Relaxed structures: TiO

In TiO, one Ti atom in 18 (6-fold site) was replaced by Ge or Ir. All runs used one cell of 36 atoms, in which the atoms and the lattice relaxed.

Ge substituting for Ti (6-fold site) in TiO (P-62m), 1 in 18, relaxed in r2SCAN:
{"group": "R3", "cell": {"a": 8.639, "c": 17.52}, "sites": [["Ge", "3a", 0, 0, 0.7508], ["O", "9b", 0.1958, 0.4557, 0.5097], ["O", "9b", 0.1964, 0.4543, 0.3243], ["O", "9b", 0.201, 0.0702, 0.3335], ["O", "9b", 0.2019, 0.4636, 0.1659], ["O", "9b", 0.202, 0.4623, 0.6682], ["O", "9b", 0.2031, 0.4636, 0.8317], ["Ti", "3a", 0, 0, 0.0832], ["Ti", "3a", 0, 0, 0.249], ["Ti", "3a", 0, 0, 0.4164], ["Ti", "3a", 0, 0, 0.5811], ["Ti", "3a", 0, 0, 0.9201], ["Ti", "9b", 0.0002, 0.6686, 0.332], ["Ti", "9b", 0.0004, 0.666, 0.1679], ["Ti", "9b", 0.004, 0.3373, 0.9166], ["Ti", "9b", 0.0045, 0.3351, 0.4166]]}

Ge substituting for Ti (6-fold site) in TiO (P-62m), 1 in 18, relaxed in PBEsol:
{"group": "R3", "cell": {"a": 8.609, "c": 17.299}, "sites": [["Ge", "3a", 0, 0, 0.4172], ["O", "9b", 0.1953, 0.4552, 0.1755], ["O", "9b", 0.1962, 0.4542, 0.9918], ["O", "9b", 0.2007, 0.0701, 0.0001], ["O", "9b", 0.2017, 0.463, 0.3346], ["O", "9b", 0.202, 0.4638, 0.8328], ["O", "9b", 0.2023, 0.072, 0.8319], ["Ti", "3a", 0, 0, 0.0832], ["Ti", "3a", 0, 0, 0.2482], ["Ti", "3a", 0, 0, 0.5862], ["Ti", "3a", 0, 0, 0.7498], ["Ti", "3a", 0, 0, 0.9158], ["Ti", "9b", 0.0002, 0.3295, 0.9166], ["Ti", "9b", 0.0003, 0.6673, 0.1673], ["Ti", "9b", 0.0016, 0.6671, 0.666], ["Ti", "9b", 0.0033, 0.3345, 0.0833]]}

Ge substituting for Ti (6-fold site) in TiO (P-62m), 1 in 18, relaxed in HSE03:
{"group": "R3", "cell": {"a": 8.589, "c": 17.489}, "sites": [["Ge", "3a", 0, 0, 0.7508], ["O", "9b", 0.1957, 0.4557, 0.5098], ["O", "9b", 0.1962, 0.4542, 0.3243], ["O", "9b", 0.2011, 0.0703, 0.3335], ["O", "9b", 0.2019, 0.4634, 0.1659], ["O", "9b", 0.2021, 0.462, 0.6682], ["O", "9b", 0.203, 0.4632, 0.8316], ["Ti", "3a", 0, 0, 0.0832], ["Ti", "3a", 0, 0, 0.2489], ["Ti", "3a", 0, 0, 0.4164], ["Ti", "3a", 0, 0, 0.5811], ["Ti", "3a", 0, 0, 0.9201], ["Ti", "9b", 0.0004, 0.6657, 0.1684], ["Ti", "9b", 0.0005, 0.6691, 0.3315], ["Ti", "9b", 0.0038, 0.3371, 0.9166], ["Ti", "9b", 0.0041, 0.3342, 0.4166]]}

Ge substituting for Ti (6-fold site) in TiO (P-62m), 1 in 18, relaxed in HSE06:
{"group": "R3", "cell": {"a": 8.576, "c": 17.506}, "sites": [["Ge", "3a", 0, 0, 0.7508], ["O", "9b", 0.1958, 0.456, 0.5099], ["O", "9b", 0.1961, 0.4544, 0.3242], ["O", "9b", 0.201, 0.07, 0.3335], ["O", "9b", 0.2018, 0.4635, 0.1659], ["O", "9b", 0.2021, 0.462, 0.6683], ["O", "9b", 0.203, 0.4631, 0.8316], ["Ti", "3a", 0, 0, 0.0832], ["Ti", "3a", 0, 0, 0.2489], ["Ti", "3a", 0, 0, 0.4164], ["Ti", "3a", 0, 0, 0.581], ["Ti", "3a", 0, 0, 0.9202], ["Ti", "9b", 0.0005, 0.6656, 0.1686], ["Ti", "9b", 0.0006, 0.6692, 0.3313], ["Ti", "9b", 0.0038, 0.337, 0.9166], ["Ti", "9b", 0.0044, 0.3343, 0.4166]]}

Ir substituting for Ti (6-fold site) in TiO (P-62m), 1 in 18, relaxed in r2SCAN (doubtful: the cells may differ in a second way, such as a distortion that only some of them made, so their differences needn't come from the stated change):
36
Lattice="-2.5043 -4.3355 5.7724 5.0058 0.0013 5.7722 -2.5026 4.3353 5.773" pbc="T T T"
O -0.959 -1.694 2.893
Ti 0.03 -0.005 2.888
O 1.983 0 2.877
O -0.986 1.685 2.946
O -0.921 -1.73 5.695
Ti -0.011 -0.016 5.772
O 1.957 -0.019 5.765
O -0.976 1.703 5.784
Ti -0.027 -2.839 7.225
Ti 2.506 -1.458 7.225
Ti 2.436 1.334 7.225
Ti -2.486 1.488 7.222
Ti 0.018 2.884 7.223
O 1.522 -2.618 8.672
O -0.93 -1.735 8.747
Ti -0.015 -0.02 8.671
O 1.957 -0.015 8.683
O -0.972 1.702 8.653
O 1.523 2.628 8.668
O -3.041 0.039 8.752
Ti 0.004 -2.889 10.109
Ti 2.547 -1.458 10.097
Ti -2.453 -1.448 10.136
Ti -2.459 1.464 10.116
Ti 2.513 1.469 10.108
Ti 0.019 2.888 10.101
O 1.518 -2.654 11.512
Ti -0.011 0.029 11.52
O 1.96 0.039 11.471
O 1.531 2.645 11.55
O -0.971 -1.715 11.565
Ti -4.978 -0.007 11.556
O -3.014 0.006 11.573
O -0.975 1.724 11.554
Ir 1.782 -1.297 13.001
Ti -0.008 0.029 14.483

Ir substituting for Ti (6-fold site) in TiO (P-62m), 1 in 18, relaxed in PBEsol (doubtful: the cells may differ in a second way, such as a distortion that only some of them made, so their differences needn't come from the stated change):
36
Lattice="-2.4923 -4.3157 5.7181 4.9811 0.0019 5.7179 -2.4895 4.3146 5.7184" pbc="T T T"
O 1.977 -0.002 2.85
O -0.956 -1.69 2.864
Ti 0.03 -0.006 2.859
O -0.98 1.678 2.917
O -0.921 -1.724 5.644
Ti -0.009 -0.017 5.717
O 1.951 -0.021 5.71
O -0.972 1.696 5.73
Ti -0.03 -2.828 7.157
Ti 2.493 -1.451 7.157
Ti 2.428 1.33 7.157
Ti -2.478 1.472 7.153
Ti 0.018 2.871 7.154
O 1.51 -2.603 8.59
Ti -0.014 -0.02 8.589
O 1.952 -0.016 8.601
O -0.968 1.696 8.569
O 1.516 2.612 8.583
O -0.93 -1.729 8.664
O -3.026 0.042 8.678
Ti 0.004 -2.876 10.015
Ti 2.533 -1.452 10.001
Ti -2.442 -1.441 10.043
Ti -2.445 1.46 10.021
Ti 2.501 1.466 10.011
Ti 0.019 2.874 10.004
O 1.511 -2.64 11.403
Ti -4.953 -0.008 11.45
Ti -0.01 0.028 11.411
O 1.951 0.043 11.353
O -0.973 1.72 11.448
O 1.522 2.63 11.442
O -0.966 -1.712 11.459
O -2.996 0.005 11.464
Ir 1.781 -1.285 12.878
Ti -0.008 0.028 14.345

Ir substituting for Ti (6-fold site) in TiO (P-62m), 1 in 18, relaxed in HSE03 (doubtful: the cells may differ in a second way, such as a distortion that only some of them made, so their differences needn't come from the stated change):
36
Lattice="-2.4924 -4.3148 5.7512 4.981 0.002 5.7511 -2.4899 4.3144 5.752" pbc="T T T"
O -0.953 -1.684 2.882
Ti 0.029 -0.004 2.876
O 1.97 0.001 2.867
O -0.982 1.676 2.936
O -0.914 -1.72 5.669
O 1.944 -0.019 5.744
Ti -0.014 -0.015 5.753
O -0.969 1.696 5.764
Ti -0.027 -2.824 7.198
Ti 2.494 -1.452 7.197
Ti 2.417 1.327 7.199
Ti -2.469 1.485 7.195
Ti 0.019 2.871 7.197
O 1.514 -2.608 8.639
Ti -0.017 -0.019 8.637
O 1.945 -0.015 8.649
O -0.966 1.694 8.622
O 1.519 2.617 8.638
O -0.924 -1.724 8.718
O -3.027 0.037 8.713
Ti 0.003 -2.875 10.071
Ti -2.441 -1.44 10.101
Ti 2.533 -1.449 10.059
Ti -2.449 1.453 10.078
Ti 2.501 1.458 10.073
Ti 0.021 2.874 10.064
O 1.949 0.038 11.436
O 1.509 -2.642 11.47
O -0.964 -1.704 11.523
Ti -4.954 -0.006 11.514
O -3.002 0.008 11.532
Ti -0.011 0.031 11.479
O -0.971 1.712 11.511
O 1.525 2.635 11.506
Ir 1.78 -1.3 12.953
Ti -0.008 0.031 14.43

Ir substituting for Ti (6-fold site) in TiO (P-62m), 1 in 18, relaxed in HSE06 (doubtful: the cells may differ in a second way, such as a distortion that only some of them made, so their differences needn't come from the stated change):
36
Lattice="-2.4894 -4.3124 5.7497 4.9752 0.0024 5.7499 -2.4866 4.3124 5.7508" pbc="T T T"
O -0.953 -1.685 2.882
Ti 0.029 -0.005 2.877
O 1.968 0.001 2.867
O -0.98 1.675 2.93
O -0.914 -1.72 5.671
O 1.942 -0.019 5.742
Ti -0.014 -0.015 5.753
O -0.967 1.696 5.763
Ti -0.028 -2.823 7.196
Ti 2.491 -1.451 7.196
Ti 2.416 1.325 7.197
Ti -2.463 1.484 7.194
Ti 0.02 2.87 7.196
O 1.511 -2.606 8.636
Ti -0.018 -0.017 8.634
O 1.943 -0.015 8.647
O -0.964 1.695 8.621
O 1.518 2.616 8.635
O -0.924 -1.723 8.714
O -3.022 0.038 8.712
Ti 0.003 -2.873 10.069
Ti -2.438 -1.441 10.097
Ti 2.528 -1.449 10.058
Ti -2.447 1.452 10.076
Ti 2.5 1.457 10.07
Ti 0.022 2.873 10.062
O 1.947 0.039 11.434
O 1.507 -2.64 11.473
O -0.962 -1.702 11.52
Ti -4.948 -0.008 11.51
O -2.997 0.009 11.529
Ti -0.011 0.032 11.475
O -0.97 1.713 11.508
O 1.523 2.632 11.503
Ir 1.777 -1.294 12.95
Ti -0.008 0.032 14.427
